Relaxed structures: Sn2BiSbTe5

Films of Sn2BiSbTe5 with (010) faces were cut to different thicknesses. Each has the bulk's composition, and bare surfaces. Indices refer to the conventional cell of the ordered crystal (Cm). The in-plane lattice was held at the bulk's, and all atoms relaxed.

Sn2BiSbTe5 (Cm), relaxed in PBEsol (VASP):
{"group": "Cm", "cell": {"a": 13.803, "b": 6.223, "c": 9.742, "beta": 134.78}, "sites": [["Bi", "2a", 0.4002, 0.5, 0.5858], ["Sb", "2a", 0.114, 0, 0.4185], ["Sn", "2a", 0.0055, 0.5, 0.0215], ["Sn", "2a", 0.2807, 0, 0.1829], ["Te", "2a", 0.105, 0.5, 0.413], ["Te", "2a", 0.2024, 0, 0.7949], ["Te", "2a", 0.3011, 0.5, 0.1914], ["Te", "2a", 0.3972, 0, 0.5942], ["Te", "2a", 0.4939, 0.5, 0.9978]]}

The (010) surface of Sn2BiSbTe5 (Cm), 6.2 Å film, relaxed in r2SCAN (VASP):
18
Lattice="9.9912 -0.0087 0 -0.0286 9.9788 0 0 0 16.1116" pbc="T T F"
Te 6.968 9.099 6.178
Te 9.036 3.092 6.375
Te 3.102 1.083 6.605
Te 4.939 5.041 6.629
Sn 7.793 5.912 6.624
Sn 9.87 9.834 6.612
Sb 5.999 1.792 6.66
Te 1.083 6.959 6.665
Bi 4.018 8.032 6.886
Bi 9.028 3.039 9.226
Te 6.093 1.965 9.446
Te 9.948 0.048 9.483
Sn 2.812 0.927 9.488
Sn 4.889 4.849 9.499
Te 8.083 6.069 9.506
Sb 0.989 6.785 9.451
Te 4.026 8.086 9.736
Te 1.986 4.114 9.934

The (010) surface of Sn2BiSbTe5 (Cm), 6.2 Å film, relaxed in PBEsol (VASP):
18
Lattice="9.7988 -0.0002 0 -0.0198 9.7413 0 0 0 16.1116" pbc="T T F"
Te 6.839 8.822 6.109
Te 8.88 2.963 6.431
Te 2.966 1.093 6.567
Te 4.814 4.824 6.552
Te 1.052 6.678 6.625
Sb 5.945 1.878 6.72
Sn 7.642 5.886 6.663
Sn 9.734 9.616 6.695
Bi 3.96 7.919 6.826
Bi 8.869 3.048 9.286
Sn 2.753 1.016 9.449
Sn 4.844 4.745 9.417
Sb 1.036 6.748 9.392
Te 5.962 1.807 9.487
Te 7.856 5.964 9.545
Te 9.703 9.695 9.559
Te 3.97 7.834 9.68
Te 1.95 3.952 10.003

The (010) surface of Sn2BiSbTe5 (Cm), 9.3 Å film, relaxed in r2SCAN (VASP):
27
Lattice="9.9912 -0.0087 0 -0.0286 9.9788 0 0 0 19.2231" pbc="T T F"
Te 6.853 8.954 6.165
Te 2.925 0.913 6.519
Te 8.962 3.002 6.534
Sb 6.233 2.348 6.646
Te 4.936 4.828 6.602
Sn 7.928 6.158 6.571
Te 0.89 6.906 6.608
Bi 4.1 8.252 6.582
Sn 0.109 9.76 6.606
Sn 2.803 0.99 9.612
Te 6.025 1.877 9.612
Bi 9.092 3.069 9.612
Te 1.939 3.956 9.612
Sn 5.035 4.797 9.612
Te 7.909 6.027 9.612
Sb 1.026 6.833 9.612
Te 3.889 7.914 9.612
Te 9.869 9.867 9.612
Sb 6.233 2.348 12.577
Te 4.936 4.828 12.621
Te 0.89 6.906 12.615
Bi 4.1 8.252 12.641
Sn 0.109 9.76 12.617
Te 2.925 0.913 12.704
Te 8.962 3.002 12.689
Sn 7.928 6.158 12.652
Te 6.853 8.954 13.058

The (010) surface of Sn2BiSbTe5 (Cm), 9.3 Å film, relaxed in PBEsol (VASP):
27
Lattice="9.7988 -0.0002 0 -0.0198 9.7413 0 0 0 19.2231" pbc="T T F"
Te 6.781 8.841 6.145
Te 8.779 2.992 6.512
Bi 3.972 7.901 6.518
Te 2.952 0.932 6.567
Sb 6.014 2.089 6.602
Te 4.834 4.783 6.624
Te 0.897 6.744 6.614
Sn 7.699 5.934 6.657
Sn 0.097 9.593 6.675
Sn 2.821 0.93 9.612
Te 5.94 1.786 9.612
Bi 8.865 3.047 9.612
Te 1.951 3.889 9.612
Sn 4.928 4.691 9.612
Te 7.771 6.032 9.612
Sb 1.082 6.729 9.612
Te 3.953 7.775 9.612
Te 9.647 9.671 9.612
Sn 0.097 9.593 12.548
Sb 6.014 2.089 12.621
Te 4.834 4.783 12.599
Sn 7.699 5.934 12.566
Te 0.897 6.744 12.609
Te 2.952 0.932 12.656
Te 8.779 2.992 12.711
Bi 3.972 7.901 12.705
Te 6.781 8.841 13.078

The (010) surface of Sn2BiSbTe5 (Cm), 12.4 Å film, relaxed in r2SCAN (VASP):
36
Lattice="9.9912 -0.0087 0 -0.0286 9.9788 0 0 0 22.3347" pbc="T T F"
Te 6.897 8.936 6.075
Te 2.952 1.005 6.395
Te 8.989 2.933 6.396
Te 4.968 4.868 6.398
Sn 7.787 6.12 6.549
Te 1.004 6.857 6.5
Sb 6.153 2.15 6.627
Bi 4.062 8.241 6.604
Sn 0.018 9.869 6.595
Bi 9.085 3.152 9.327
Sn 5.008 4.844 9.346
Sb 1.118 6.95 9.27
Sn 2.81 1.09 9.392
Te 6.025 1.879 9.411
Te 7.948 5.993 9.499
Te 3.946 7.941 9.525
Te 9.939 9.877 9.498
Te 1.934 4.008 9.826
Te 6.915 8.993 12.509
Te 2.967 1.008 12.836
Te 8.956 2.947 12.81
Te 4.957 4.892 12.836
Sn 7.791 6.075 12.943
Te 1.015 6.873 12.924
Bi 4.075 8.146 13.008
Sn -0.002 9.838 12.989
Sb 6.128 1.956 13.065
Bi 9.072 3.248 15.73
Sn 5.028 4.876 15.74
Sb 1.143 7.144 15.708
Sn 2.805 1.135 15.785
Te 6.014 1.864 15.834
Te 7.933 5.99 15.94
Te 3.979 7.926 15.939
Te 9.949 9.853 15.937
Te 1.916 3.951 16.259

The (010) surface of Sn2BiSbTe5 (Cm), 12.4 Å film, relaxed in PBEsol (VASP):
36
Lattice="9.7988 -0.0002 0 -0.0198 9.7413 0 0 0 22.3347" pbc="T T F"
Te 6.814 8.807 6.014
Te 8.815 2.93 6.427
Te 2.915 1.036 6.483
Te 4.847 4.781 6.47
Sn 7.637 5.933 6.646
Te 1.041 6.681 6.586
Sb 6 1.991 6.708
Bi 3.951 7.984 6.688
Sn -0.018 9.609 6.688
Bi 8.876 3.075 9.368
Sn 4.877 4.712 9.415
Sb 1.093 6.775 9.406
Sn 2.774 1.029 9.456
Te 5.952 1.788 9.54
Te 7.812 5.949 9.575
Te 3.939 7.803 9.626
Te 9.715 9.668 9.597
Te 1.936 3.936 10.031
Te 6.826 8.807 12.303
Te 8.848 2.933 12.709
Te 4.825 4.797 12.738
Te 2.923 1.079 12.759
Te 1.043 6.659 12.795
Sb 6.003 1.904 12.928
Sn 7.663 5.9 12.878
Sn 9.767 9.582 12.92
Bi 3.966 7.946 12.967
Bi 8.86 3.113 15.646
Sn 4.891 4.738 15.646
Sb 1.091 6.862 15.627
Sn 2.748 1.062 15.689
Te 5.951 1.811 15.749
Te 7.805 5.906 15.852
Te 3.906 7.8 15.908
Te 9.737 9.652 15.864
Te 1.925 3.937 16.321
